Crystal record: Mg4Ag4Bi3Sb (P-43m)

Mg4Ag4Bi3Sb was built from MgAgSb (F-43m) by replacing 75% of the Sb by Bi in an ordered pattern.

VASP relaxed the cell in PBEsol, with PBE PAW potentials (Mg, Ag, Sb, Bi_d), a 450 eV cutoff, Gaussian smearing of 0.1 eV. A copy was also relaxed with the machine-learned potential PET-OMAD-S.

Computing times, on virtual CPUs of a shared Intel Xeon server
Method | k-points | One run
PBEsol (VASP) | 5×5×5 | 96 s on 1 CPU
PET-OMAD-S | n/a | under 1 s on 1 CPU
One run is the wall time to compute the 12-atom cell from scratch, at fixed geometry with those k-points, plus any analysis of its bands, orbitals and charges, which differs between methods.

PBEsol: This metal's shear constants change too much with the k-mesh or smearing to give. The thermal expansion is from quasi-harmonic theory to first order, for the perfect crystal. Against 85 measured crystals, PBEsol's mean coefficient was typically 8% off in insulators and 12% in metals, mostly too low, and one time in ten a quarter off or more. The phonons were computed in supercells, with k-meshes of their own and a smearing of 0.3 eV. The learned potential's expansion is only a rough guide: typically 10% off PBEsol's, and at times a third or more. A metal's electrons add a small part, which the learned potential leaves out. The heat capacity is that of harmonic phonons and any free electrons at the static lattice, with the work of expansion. Against 97 measured crystals, PBEsol's heat capacity was typically 1.5% off, and one time in ten 5% or more.

The crystal is cubic (P-43m). Its primitive cell in JSON:
{"lattice_angstrom": [[6.5907, 0.0, 0.0], [0.0, -6.5907, 0.0], [0.0, 0.0, -6.5907]], "species": ["Mg", "Mg", "Mg", "Mg", "Ag", "Ag", "Ag", "Ag", "Bi", "Bi", "Bi", "Sb"], "fractional": [[0.5, 0.5, 0.5], [0.5, 0.0, 0.0], [0.0, 0.5, 0.0], [0.0, 0.0, 0.5], [0.7446, 0.2554, 0.2446], [0.7446, 0.7446, 0.7554], [0.2554, 0.2554, 0.7554], [0.2554, 0.7446, 0.2446], [0.0, 0.0, 0.0], [0.0, 0.5, 0.5], [0.5, 0.0, 0.5], [0.5, 0.5, 0.0]]}

At 0 K, PBEsol finds no imaginary vibration at the zone centre.

Property | PBEsol | PET-OMAD-S
Formation energy (eV/atom) | −0.174 | −0.174
Volume per atom (Å³) | 23.86 | 23.88
Mean linear thermal expansion coefficient at 300 K (10⁻⁶/K) | 16.8 | 19.2
Heat capacity at constant pressure at 300 K (J/(K·mol of atoms)) | 25.0 | 25.0

It has no band gap in PBEsol.